Relaxed structures: InGaAs2

Superlattices of InGaAs2 and InGaP2 were built with (100) interfaces. Each has n planes of As and then n of P, and n was varied. Indices refer to the conventional cell of the ordered crystal (P-4m2). On the cubic axes of the simpler crystal in which Ga and In aren't told apart, (100) is of the type {110}. Each stands free: its atoms and lattice relaxed, so the two kinds of layer share one in-plane lattice. The two pure crystals are given unstrained, in the same structure.

InGaAsP (Pmm2), 1 + 1 superlattice, relaxed in PBEsol:
{"group": "Pmm2", "cell": {"a": 4.064, "b": 4.073, "c": 17.363}, "sites": [["As", "1c", 0.5, 0, 0.2694], ["As", "1c", 0.5, 0, 0.5772], ["As", "1c", 0.5, 0, 0.9105], ["Ga", "1a", 0, 0, 0.4972], ["Ga", "1d", 0.5, 0.5, 0.3484], ["Ga", "1d", 0.5, 0.5, 0.657], ["In", "1a", 0, 0, 0.1762], ["In", "1a", 0, 0, 0.818], ["In", "1d", 0.5, 0.5, 0.0028], ["P", "1b", 0, 0.5, 0.0897], ["P", "1b", 0, 0.5, 0.423], ["P", "1b", 0, 0.5, 0.7307]]}

InGaAsP (Pm), 2 + 2 superlattice, relaxed in PBEsol:
{"group": "Pm", "cell": {"a": 8.142, "b": 4.074, "c": 17.324, "beta": 90.0}, "sites": [["As", "1a", 0.2458, 0, 0.7308], ["As", "1a", 0.2463, 0, 0.0897], ["As", "1a", 0.2469, 0, 0.4232], ["As", "1b", 0.5029, 0.5, 0.2695], ["As", "1b", 0.5033, 0.5, 0.5773], ["As", "1b", 0.504, 0.5, 0.9104], ["Ga", "1a", 0.5074, 0, 0.4975], ["Ga", "1a", 0.9931, 0, 0.5025], ["Ga", "1b", 0.2425, 0.5, 0.6516], ["Ga", "1b", 0.2429, 0.5, 0.3434], ["Ga", "1b", 0.7566, 0.5, 0.3482], ["Ga", "1b", 0.757, 0.5, 0.6568], ["In", "1a", 0.5061, 0, 0.1764], ["In", "1a", 0.5065, 0, 0.8178], ["In", "1a", 0.9939, 0, 0.8239], ["In", "1a", 0.9943, 0, 0.1819], ["In", "1b", 0.2439, 0.5, 0.997], ["In", "1b", 0.7558, 0.5, 0.003], ["P", "1a", 0.7537, 0, 0.4227], ["P", "1a", 0.7543, 0, 0.0896], ["P", "1a", 0.7547, 0, 0.7304], ["P", "1b", 0.9955, 0.5, 0.9104], ["P", "1b", 0.9961, 0.5, 0.5769], ["P", "1b", 0.9965, 0.5, 0.2693]]}

InGaP2 (P-4m2), relaxed in PBEsol:
{"group": "P-4m2", "cell": {"a": 3.993, "c": 17.052}, "sites": [["Ga", "1d", 0, 0, 0.5], ["Ga", "2f", 0.5, 0.5, 0.3462], ["In", "1b", 0.5, 0.5, 0], ["In", "2e", 0, 0, 0.1795], ["P", "2g", 0, 0.5, 0.27], ["P", "2g", 0, 0.5, 0.5769], ["P", "2g", 0, 0.5, 0.9102]]}
